Relaxed structures: InAlAs2

In InAlAs2 at 2 GPa, every As atom was replaced by N, P or Sb. Each began in the structure of InAlAs2, and the atoms and the lattice relaxed at 2 GPa within its symmetry.

InAlAs2 (P-4m2), at 2 GPa, relaxed in r2SCAN (VASP):
{"group": "P-4m2", "cell": {"a": 4.12, "c": 5.837}, "sites": [["Al", "1b", 0.5, 0.5, 0], ["As", "2g", 0, 0.5, 0.2281], ["In", "1d", 0, 0, 0.5]]}

InAlAs2 (P-4m2), at 2 GPa, relaxed in PBEsol (VASP):
{"group": "P-4m2", "cell": {"a": 4.117, "c": 5.816}, "sites": [["Al", "1b", 0.5, 0.5, 0], ["As", "2g", 0, 0.5, 0.2289], ["In", "1d", 0, 0, 0.5]]}

InAlN2 (P-4m2), at 2 GPa, relaxed in r2SCAN (VASP):
{"group": "P-4m2", "cell": {"a": 3.28, "c": 4.703}, "sites": [["Al", "1b", 0.5, 0.5, 0], ["In", "1d", 0, 0, 0.5], ["N", "2g", 0, 0.5, 0.2087]]}

InAlN2 (P-4m2), at 2 GPa, relaxed in PBEsol (VASP):
{"group": "P-4m2", "cell": {"a": 3.283, "c": 4.684}, "sites": [["Al", "1b", 0.5, 0.5, 0], ["In", "1d", 0, 0, 0.5], ["N", "2g", 0, 0.5, 0.2096]]}

InAlP2 (P-4m2), at 2 GPa, relaxed in r2SCAN (VASP):
{"group": "P-4m2", "cell": {"a": 3.982, "c": 5.642}, "sites": [["Al", "1b", 0.5, 0.5, 0], ["In", "1d", 0, 0, 0.5], ["P", "2g", 0, 0.5, 0.2271]]}

InAlP2 (P-4m2), at 2 GPa, relaxed in PBEsol (VASP):
{"group": "P-4m2", "cell": {"a": 3.975, "c": 5.615}, "sites": [["Al", "1b", 0.5, 0.5, 0], ["In", "1d", 0, 0, 0.5], ["P", "2g", 0, 0.5, 0.2279]]}
